Relaxed structures: Rb2SnF6

Films of Rb2SnF6 with (10-10) faces were cut to different thicknesses. Each has the bulk's composition, and bare surfaces. The in-plane lattice was held at the bulk's, and all atoms relaxed.

The (10-10) surface of Rb2SnF6 (P-3m1), 5.4 Å film, relaxed in PBE (VASP):
9
Lattice="6.1851 0 0 0 4.9524 0 0 0 16.571" pbc="T T F"
F 3.093 3.812 6.648
Rb 0 3.425 6.682
F 1.584 1.071 7.457
F 4.601 1.071 7.457
Sn 3.093 0 8.286
F 1.584 3.881 9.114
F 4.601 3.881 9.114
F 3.093 1.14 9.923
Rb 0 1.527 9.889

The (10-10) surface of Rb2SnF6 (P-3m1), 10.7 Å film, relaxed in PBE (VASP):
18
Lattice="6.1851 0 0 0 4.9524 0 0 0 21.9275" pbc="T T F"
F 3.093 3.892 6.595
Rb 0 3.426 6.751
F 1.568 1.141 7.441
F 4.617 1.141 7.441
Sn 3.093 0.091 8.22
F 1.655 3.929 9.117
F 4.53 3.929 9.117
F 3.093 1.198 9.903
Rb 0 1.443 10.161
Rb 3.093 3.51 11.766
F 0 3.755 12.024
F 1.437 1.023 12.81
F 4.748 1.023 12.81
Sn 0 4.861 13.708
F 1.525 3.812 14.486
F 4.661 3.812 14.486
Rb 3.093 1.527 15.177
F 0 1.06 15.333

The (10-10) surface of Rb2SnF6 (P-3m1), 16.1 Å film, relaxed in PBE (VASP):
27
Lattice="6.1851 0 0 0 4.9524 0 0 0 27.2841" pbc="T T F"
F 3.093 3.854 6.577
Rb 0 3.396 6.725
F 1.568 1.099 7.424
F 4.617 1.099 7.424
Sn 3.093 0.049 8.207
F 1.654 3.887 9.099
F 4.531 3.887 9.099
F 3.093 1.16 9.886
Rb 0 1.452 10.099
Rb 3.093 3.458 11.81
F 0 3.842 11.965
F 1.453 1.101 12.795
F 4.732 1.101 12.795
Sn 0 0 13.642
F 1.453 3.852 14.489
F 4.732 3.852 14.489
F 0 1.111 15.319
Rb 3.093 1.494 15.474
Rb 0 3.5 17.185
F 3.093 3.793 17.398
F 1.654 1.066 18.185
F 4.531 1.066 18.185
Sn 3.093 4.903 19.077
F 1.568 3.853 19.86
F 4.617 3.853 19.86
Rb 0 1.556 20.559
F 3.093 1.098 20.707

The (10-10) surface of Rb2SnF6 (P-3m1), 21.4 Å film, relaxed in PBE (VASP):
36
Lattice="6.1851 0 0 0 4.9524 0 0 0 32.6406" pbc="T T F"
F 3.093 3.859 6.576
Rb 0 3.397 6.729
F 1.567 1.102 7.429
F 4.618 1.102 7.429
Sn 3.093 0.05 8.209
F 1.654 3.885 9.098
F 4.531 3.885 9.098
F 3.093 1.157 9.89
Rb 0 1.451 10.104
Rb 3.093 3.462 11.802
F 0 3.836 11.958
F 1.453 1.091 12.793
F 4.732 1.091 12.793
Sn 0 4.94 13.641
F 1.455 3.837 14.478
F 4.73 3.837 14.478
F 0 1.099 15.314
Rb 3.093 1.508 15.415
Rb 0 3.444 17.226
F 3.093 3.854 17.326
F 1.638 1.115 18.163
F 4.547 1.115 18.163
Sn 3.093 0.012 19
F 1.64 3.861 19.847
F 4.545 3.861 19.847
F 3.093 1.116 20.683
Rb 0 1.49 20.839
Rb 3.093 3.502 22.536
F 0 3.795 22.751
F 1.438 1.067 23.543
F 4.747 1.067 23.543
Sn 0 4.902 24.432
F 1.525 3.851 25.211
F 4.66 3.851 25.211
Rb 3.093 1.555 25.912
F 0 1.093 26.064
